Computed properties of WTi3Si2Ge2 (Pm)

The starting structure is that of TiSi (Pmm2), with 1/4 of the Ti replaced by W and 1/2 of the Si replaced by Ge in one ordered arrangement.

The geometry is from r2SCAN (VASP, 500 eV cutoff) under symmetry constraints. Values from PBEsol (GPAW) and the machine-learned potential PET-OMat-S follow a separate relaxation.

Computing times, on virtual CPUs of a shared Intel Xeon server
Method | k-points | One run
r2SCAN (VASP) | 7×12×4 | not given
r2SCAN (GPAW) | 7×12×4 | 4.8 min on 8 CPUs
PBEsol (GPAW) | 7×12×4 | 3.6 min on 4 CPUs
rSCAN (GPAW) | 7×12×4 | 6.1 min on 8 CPUs
PET-OMat-S | n/a | under 1 s on 1 CPU
One run is the wall time to compute the 8-atom cell from scratch, at fixed geometry with those k-points, plus any analysis of its bands, orbitals and charges, which differs between methods.

The density of states is a broadened average over interpolated bands, and can be 20% or more from the value at the Fermi level itself. A review of the runs doubts the density of states, as the average over energy may be far from the value at the Fermi level itself, and can even change the other way.

Property | Method and value
Formation energy (eV/atom) | r2SCAN gives −0.306, PBEsol gives −0.406, PET-OMat-S gives −0.327
Volume per atom (Å³) | r2SCAN gives 15.36, PBEsol gives 15.07, PET-OMat-S gives 15.53
Bulk modulus (GPa) | PET-OMat-S gives 145
Density of states at E_F (states/eV per atom) | r2SCAN gives 0.48, PBEsol gives 0.53

It has no band gap in r2SCAN, and the states at the Fermi level are mainly Ti d.

At 0 K, PET-OMat-S finds no imaginary vibration in a supercell of 64 atoms.

The crystal is monoclinic (Pm). Its primitive cell in JSON:
{"lattice_angstrom": [[4.9297, 0.0, -0.0027], [0.0, 3.0555, 0.0], [-0.0433, 0.0, 8.1602]], "species": ["Si", "Si", "Ti", "Ti", "Ti", "Ge", "Ge", "W"], "fractional": [[0.3683, 0.0, 0.7574], [0.8581, 0.5, 0.249], [0.0268, 0.0, 0.4946], [0.5223, 0.5, 0.505], [0.0236, 0.0, 0.0045], [0.3839, 0.0, 0.2456], [0.8847, 0.5, 0.7491], [0.5262, 0.5, 0.9949]]}